Relaxed structures: Hf2ZrSe3Te3

The amount of Cl in Hf2ZrSe3Te3 was varied, by putting it in place of one Te atom (site 1 of 3) in cells of 36 and 18 atoms. In each cell the atoms and the lattice relaxed.

Hf2ZrSe3Te3 (P3m1), relaxed in r2SCAN+D3(BJ) (VASP):
{"group": "P3m1", "cell": {"a": 3.848, "c": 19.527}, "sites": [["Hf", "1a", 0, 0, 0.6837], ["Hf", "1a", 0, 0, 0.9941], ["Se", "1b", "1/3", "2/3", 0.0714], ["Se", "1b", "1/3", "2/3", 0.7585], ["Se", "1c", "2/3", "1/3", 0.9168], ["Te", "1b", "1/3", "2/3", 0.4225], ["Te", "1c", "2/3", "1/3", 0.2345], ["Te", "1c", "2/3", "1/3", 0.59], ["Zr", "1a", 0, 0, 0.3286]]}

Hf2ZrSe3Te3 (P3m1), relaxed in PBE+D3(BJ) (VASP):
{"group": "P3m1", "cell": {"a": 3.782, "c": 19.111}, "sites": [["Hf", "1a", 0, 0, 0.6823], ["Hf", "1a", 0, 0, 0.9948], ["Se", "1b", "1/3", "2/3", 0.0764], ["Se", "1b", "1/3", "2/3", 0.7612], ["Se", "1c", "2/3", "1/3", 0.9134], ["Te", "1b", "1/3", "2/3", 0.4273], ["Te", "1c", "2/3", "1/3", 0.2312], ["Te", "1c", "2/3", "1/3", 0.5841], ["Zr", "1a", 0, 0, 0.3294]]}

Cl substituting for Te (site 1 of 3) in Hf2ZrSe3Te3 (P3m1), 8.33% Cl, relaxed in r2SCAN+D3(BJ) (VASP):
{"group": "P3m1", "cell": {"a": 7.667, "c": 19.497}, "sites": [["Cl", "1a", 0, 0, 0.2526], ["Hf", "1c", "2/3", "1/3", 0.6829], ["Hf", "1c", "2/3", "1/3", 0.9947], ["Hf", "3d", 0.1666, 0.3333, 0.9941], ["Hf", "3d", 0.1666, 0.3333, 0.6829], ["Se", "1a", 0, 0, 0.9163], ["Se", "1b", "1/3", "2/3", 0.0718], ["Se", "1b", "1/3", "2/3", 0.7582], ["Se", "3d", 0.3324, 0.1662, 0.0723], ["Se", "3d", 0.3334, 0.1667, 0.7582], ["Se", "3d", 0.5003, 0.0007, 0.9167], ["Te", "1a", 0, 0, 0.5888], ["Te", "1b", "1/3", "2/3", 0.4216], ["Te", "3d", 0, 0.5, 0.5888], ["Te", "3d", 0.002, 0.501, 0.2328], ["Te", "3d", 0.3324, 0.1662, 0.4216], ["Zr", "1c", "2/3", "1/3", 0.3274], ["Zr", "3d", 0.1681, 0.3362, 0.3279]]}

Cl substituting for Te (site 1 of 3) in Hf2ZrSe3Te3 (P3m1), 8.33% Cl, relaxed in PBE+D3(BJ) (VASP):
{"group": "P3m1", "cell": {"a": 7.548, "c": 19.085}, "sites": [["Cl", "1a", 0, 0, 0.25], ["Hf", "1c", "2/3", "1/3", 0.6815], ["Hf", "1c", "2/3", "1/3", 0.9954], ["Hf", "3d", 0.1666, 0.3332, 0.9946], ["Hf", "3d", 0.1666, 0.3333, 0.6816], ["Se", "1a", 0, 0, 0.9129], ["Se", "1b", "1/3", "2/3", 0.0764], ["Se", "1b", "1/3", "2/3", 0.7608], ["Se", "3d", 0.3323, 0.1661, 0.077], ["Se", "3d", 0.3334, 0.1667, 0.7608], ["Se", "3d", 0.5004, 0.0007, 0.9134], ["Te", "1a", 0, 0, 0.5831], ["Te", "1b", "1/3", "2/3", 0.426], ["Te", "3d", 0.0001, 0.5001, 0.5831], ["Te", "3d", 0.002, 0.501, 0.2299], ["Te", "3d", 0.3328, 0.1664, 0.4262], ["Zr", "1c", "2/3", "1/3", 0.3283], ["Zr", "3d", 0.1677, 0.3353, 0.3286]]}

Cl substituting for Te (site 1 of 3) in Hf2ZrSe3Te3 (P3m1), 16.7% Cl, relaxed in r2SCAN+D3(BJ) (VASP):
18
Lattice="3.8124 0 0 -1.9062 3.3016 0 0 0 38.7049" pbc="T T T"
Hf 0 0 0.083
Se 0 2.201 1.618
Cl 1.906 1.101 4.611
Zr 0 0 6.158
Te 0 2.201 7.968
Te 1.906 1.101 11.241
Hf 0 0 13.086
Se 0 2.201 14.562
Se 1.906 1.101 17.642
Hf 0 0 19.167
Se 0 2.201 20.692
Te 1.906 1.101 23.87
Zr 0 0 25.725
Te 0 2.201 27.577
Te 1.906 1.101 30.851
Hf 0 0 32.696
Se 0 2.201 34.175
Se 1.906 1.101 37.268

Cl substituting for Te (site 1 of 3) in Hf2ZrSe3Te3 (P3m1), 16.7% Cl, relaxed in PBE+D3(BJ) (VASP):
18
Lattice="3.7586 0 0 -1.8793 3.2551 0 0 0 37.9281" pbc="T T T"
Hf 0 0 0.047
Se 0 2.17 1.621
Cl 1.879 1.085 4.52
Zr 0 0 6.085
Te 0 2.17 7.931
Te 1.879 1.085 10.938
Hf 0 0 12.823
Se 0 2.17 14.341
Se 1.879 1.085 17.242
Hf 0 0 18.808
Se 0 2.17 20.377
Te 1.879 1.085 23.334
Zr 0 0 25.221
Te 0 2.17 27.102
Te 1.879 1.085 30.099
Hf 0 0 31.984
Se 0 2.17 33.504
Se 1.879 1.085 36.413
